Trigonal CdZn6Se2Te5 from first principles

CdZn6Se2Te5 was modelled from CdHg6Se2Te5 (R3m; itself made from HgTe by substitution) by replacing Hg by Zn.

How was it computed?
VASP relaxed the cell in PBE, with PBE PAW potentials (Zn, Se, Cd, Te), a 450 eV cutoff, Gaussian smearing of 0.02 eV. A copy was also relaxed with the machine-learned potential MACE-MPA-0.

Computing times, on virtual CPUs of a shared server
Method | k-points | One run
PBE (VASP) | 6×6×6 | 3.4 min on 4 CPUs
MACE-MPA-0 | n/a | under 1 s on 1 CPU
One run is the wall time to compute the 14-atom cell from scratch, at fixed geometry with those k-points, plus any analysis of its bands, orbitals and charges, which differs between methods.

Spin-orbit coupling is left out of the properties listed below, though the crystal holds Te.

Where are the atoms?
Trigonal, R3m (No. 160, hexagonal axes), with a = 4.326 Å, c = 74.370 Å
Se 3a (0, 0, 0.0387), 3a (0, 0, 0.4632)
Cd 3a (0, 0, 0.2881)
Te 3a (0, 0, 0.7508), 3a (0, 0, 0.1753), 3a (0, 0, 0.8902), 3a (0, 0, 0.6049), 3a (0, 0, 0.3262)
Zn 3a (0, 0, 0.0052), 3a (0, 0, 0.7149), 3a (0, 0, 0.4298), 3a (0, 0, 0.1394), 3a (0, 0, 0.8543), 3a (0, 0, 0.5691)

Cd has 4 Te at 2.79 to 2.83 Å.

What does the calculation predict?
Property | PBE | MACE-MPA-0
Band gap (eV) | 0.19 | n/a
Formation energy (eV/atom) | −0.497 | −0.525
Volume per atom (Å³) | 28.70 | 28.97
Bulk modulus (GPa) | n/a | 45

The PBE gap is so narrow that the bands may be crossed or inverted. Local-orbital LDA in the program CP2K disagrees on the volume per atom, giving 26.57 Å³.

What is known of its stability?
At 0 K, MACE-MPA-0 finds no imaginary vibration in a supercell of 56 atoms.